Relaxed structures: NbC

In NbC, one C atom in 16 was replaced by Cl, Se or Br. All runs used one cell of 32 atoms, in which the atoms and the lattice relaxed.

Cl substituting for C in NbC (Fm-3m), 1 in 16, relaxed in r2SCAN (VASP):
{"group": "Im-3m", "cell": {"a": 9.066}, "sites": [["C", "6b", 0, 0, 0.5], ["C", "24h", 0, 0.2482, 0.2482], ["Cl", "2a", 0, 0, 0], ["Nb", "8c", 0.25, 0.25, 0.25], ["Nb", "12d", 0, 0.25, 0.5], ["Nb", "12e", 0, 0, 0.2798]]}

Cl substituting for C in NbC (Fm-3m), 1 in 16, relaxed in PBEsol (VASP):
{"group": "Im-3m", "cell": {"a": 8.994}, "sites": [["C", "6b", 0, 0, 0.5], ["C", "24h", 0, 0.2483, 0.2483], ["Cl", "2a", 0, 0, 0], ["Nb", "8c", 0.25, 0.25, 0.25], ["Nb", "12d", 0, 0.25, 0.5], ["Nb", "12e", 0, 0, 0.278]]}

Se substituting for C in NbC (Fm-3m), 1 in 16, relaxed in r2SCAN (VASP):
{"group": "Im-3m", "cell": {"a": 9.086}, "sites": [["C", "6b", 0, 0, 0.5], ["C", "24h", 0, 0.2496, 0.2496], ["Nb", "8c", 0.25, 0.25, 0.25], ["Nb", "12d", 0, 0.25, 0.5], ["Nb", "12e", 0, 0, 0.2776], ["Se", "2a", 0, 0, 0]]}

Se substituting for C in NbC (Fm-3m), 1 in 16, relaxed in PBEsol (VASP):
{"group": "Im-3m", "cell": {"a": 9.016}, "sites": [["C", "6b", 0, 0, 0.5], ["C", "24h", 0, 0.2494, 0.2494], ["Nb", "8c", 0.25, 0.25, 0.25], ["Nb", "12d", 0, 0.25, 0.5], ["Nb", "12e", 0, 0, 0.2764], ["Se", "2a", 0, 0, 0]]}

Br substituting for C in NbC (Fm-3m), 1 in 16, relaxed in r2SCAN (VASP):
{"group": "Im-3m", "cell": {"a": 9.1}, "sites": [["Br", "2a", 0, 0, 0], ["C", "6b", 0, 0, 0.5], ["C", "24h", 0, 0.2486, 0.2486], ["Nb", "8c", 0.25, 0.25, 0.25], ["Nb", "12d", 0, 0.25, 0.5], ["Nb", "12e", 0, 0, 0.2822]]}

Br substituting for C in NbC (Fm-3m), 1 in 16, relaxed in PBEsol (VASP):
{"group": "Im-3m", "cell": {"a": 9.028}, "sites": [["Br", "2a", 0, 0, 0], ["C", "6b", 0, 0, 0.5], ["C", "24h", 0, 0.2485, 0.2485], ["Nb", "8c", 0.25, 0.25, 0.25], ["Nb", "12d", 0, 0.25, 0.5], ["Nb", "12e", 0, 0, 0.2808]]}
